Relaxed structures: V3Ag2

In V3Ag2, a fraction x of the Ag atoms was replaced by Cu. Every composition used one cell of 10 atoms with 4 of these sites, and the atoms and the lattice relaxed.

V3Ag2 (Fmmm), relaxed in N12 (VASP):
{"group": "Fmmm", "cell": {"a": 4.185, "b": 4.188, "c": 16.906}, "sites": [["Ag", "8i", 0, 0, 0.1916], ["V", "4a", 0, 0, 0], ["V", "8i", 0, 0, 0.4208]]}

V3Ag2 (Fmmm), relaxed in r2SCAN+SOC (our DFT code):
{"group": "Fmmm", "cell": {"a": 4.267, "b": 4.27, "c": 16.33}, "sites": [["Ag", "8i", 0, 0, 0.3084], ["V", "4b", 0, 0, 0.5], ["V", "8i", 0, 0, 0.0815]]}

V6CuAg3 (Amm2), relaxed in PBEsol (our DFT code):
{"group": "Amm2", "cell": {"a": 4.27, "b": 4.271, "c": 15.314}, "sites": [["Ag", "2a", 0, 0, 0.8029], ["Ag", "2b", 0.5, 0, 0.3027], ["Ag", "2b", 0.5, 0, 0.6932], ["Cu", "2a", 0, 0, 0.1893], ["V", "2a", 0, 0, 0.0026], ["V", "2a", 0, 0, 0.4151], ["V", "2a", 0, 0, 0.5891], ["V", "2b", 0.5, 0, 0.0891], ["V", "2b", 0.5, 0, 0.5008], ["V", "2b", 0.5, 0, 0.9152]]}

V6CuAg3 (Amm2), relaxed in N12 (VASP):
{"group": "Amm2", "cell": {"a": 4.218, "b": 4.221, "c": 15.998}, "sites": [["Ag", "2a", 0, 0, 0.8034], ["Ag", "2b", 0.5, 0, 0.3033], ["Ag", "2b", 0.5, 0, 0.6924], ["Cu", "2a", 0, 0, 0.1887], ["V", "2a", 0, 0, 0.0025], ["V", "2a", 0, 0, 0.4184], ["V", "2a", 0, 0, 0.5858], ["V", "2b", 0.5, 0, 0.0858], ["V", "2b", 0.5, 0, 0.5013], ["V", "2b", 0.5, 0, 0.9184]]}

V3CuAg (Cmcm), relaxed in PBEsol (our DFT code):
{"group": "Cmcm", "cell": {"a": 4.271, "b": 14.612, "c": 4.308}, "sites": [["Ag", "4c", 0, 0.4488, 0.75], ["Cu", "4c", 0, 0.054, 0.75], ["V", "4c", 0, 0.1581, 0.25], ["V", "4c", 0, 0.2479, 0.75], ["V", "4c", 0, 0.3416, 0.25]]}

V3CuAg (Cmcm), relaxed in N12 (VASP):
{"group": "Cmcm", "cell": {"a": 4.249, "b": 14.887, "c": 4.307}, "sites": [["Ag", "4c", 0, 0.0515, 0.75], ["Cu", "4c", 0, 0.4454, 0.75], ["V", "4c", 0, 0.1599, 0.25], ["V", "4c", 0, 0.2518, 0.75], ["V", "4c", 0, 0.3402, 0.25]]}

V3CuAg (Cmcm), relaxed in r2SCAN+SOC (our DFT code):
{"group": "Cmcm", "cell": {"a": 4.297, "b": 14.71, "c": 4.337}, "sites": [["Ag", "4c", 0, 0.449, 0.75], ["Cu", "4c", 0, 0.0543, 0.75], ["V", "4c", 0, 0.1581, 0.25], ["V", "4c", 0, 0.2479, 0.75], ["V", "4c", 0, 0.3416, 0.25]]}

V3CuAg (Cmcm), relaxed in HSE06 (our DFT code):
{"group": "Cmcm", "cell": {"a": 4.265, "b": 14.955, "c": 4.313}, "sites": [["Ag", "4c", 0, 0.4477, 0.75], ["Cu", "4c", 0, 0.0556, 0.75], ["V", "4c", 0, 0.162, 0.25], ["V", "4c", 0, 0.2484, 0.75], ["V", "4c", 0, 0.3383, 0.25]]}

V6Cu3Ag (Amm2), relaxed in N12 (VASP):
{"group": "Amm2", "cell": {"a": 4.269, "b": 4.269, "c": 14.303}, "sites": [["Ag", "2a", 0, 0, 0.7955], ["Cu", "2a", 0, 0, 0.1977], ["Cu", "2b", 0.5, 0, 0.297], ["Cu", "2b", 0.5, 0, 0.6973], ["V", "2a", 0, 0, 0.0027], ["V", "2a", 0, 0, 0.4075], ["V", "2a", 0, 0, 0.5961], ["V", "2b", 0.5, 0, 0.0977], ["V", "2b", 0.5, 0, 0.5007], ["V", "2b", 0.5, 0, 0.9076]]}

V3Cu2 (I4/mmm), relaxed in N12 (VASP):
{"group": "I4/mmm", "cell": {"a": 2.999, "c": 13.867}, "sites": [["Cu", "4e", 0, 0, 0.2037], ["V", "2a", 0, 0, 0], ["V", "4e", 0, 0, 0.4013]]}

V3Cu2 (I4/mmm), relaxed in r2SCAN+SOC (our DFT code):
{"group": "I4/mmm", "cell": {"a": 3.012, "c": 13.822}, "sites": [["Cu", "4e", 0, 0, 0.204], ["V", "2a", 0, 0, 0], ["V", "4e", 0, 0, 0.3999]]}

V3Cu2 (I4/mmm), relaxed in HSE06 (our DFT code):
{"group": "I4/mmm", "cell": {"a": 3.013, "c": 13.827}, "sites": [["Cu", "4e", 0, 0, 0.2035], ["V", "2a", 0, 0, 0], ["V", "4e", 0, 0, 0.4025]]}
